Computed properties of Y4Hf3ZrO14 (R-3m)

Y4Hf3ZrO14 was derived from Y2Hf2O7 (Fd-3m) by replacing 25% of the Hf by Zr in an ordered pattern.

Method
PBE: plane-wave DFT (VASP), gave the structure
HSE06@PBE: hybrid DFT (GPAW), at the PBE geometry
SevenNet-l3i5: machine-learned potential, relaxed for itself

Computing times, on virtual CPUs of a shared server
Method | k-points | One run
PBE (VASP) | 4×4×4 | not given
HSE06@PBE (GPAW) | 2×2×2 | 5.8 min on 8 CPUs
SevenNet-l3i5 | n/a | 2.1 s on 1 CPU
One run is the wall time to compute the 22-atom cell from scratch, at fixed geometry with those k-points, plus any analysis of its bands, orbitals and charges, which differs between methods.

Structure
The crystal is trigonal, R-3m (No. 166, hexagonal axes), with a = 7.438 Å, c = 18.195 Å. Its sites are O 18h (0.3833, 0.1917, 0.0285), 18h (0.0463, 0.5231, 0.1129), 6c (0, 0, 0.1247); Y 9d (0, 1/2, 1/2), 3a (0, 0, 0); Zr 3b (0, 0, 1/2); Hf 9e (0, 1/2, 0). Y has 8 O at 2.27 to 2.53 Å; Hf has 6 O at 2.07 to 2.08 Å; Zr has 6 O at 2.09 Å.

Stability
At 0 K, SevenNet-l3i5 finds it unstable, with imaginary vibration at the zone centre (down to 41i cm⁻¹).

Properties
Property | Method and value
Band gap (eV) | PBE gives 3.18, HSE06@PBE gives 4.86
Formation energy (eV/atom) | PBE gives −3.564, SevenNet-l3i5 gives −3.521
Volume per atom (Å³) | PBE gives 13.21, SevenNet-l3i5 gives 13.33
Bulk modulus (GPa) | SevenNet-l3i5 gives 169
Harmonic-mean electron mass (m_e) | PBE gives 0.676

In PBE the gap is direct; the valence edge is mainly O p; the conduction edge is mainly Hf d, O p and Zr d.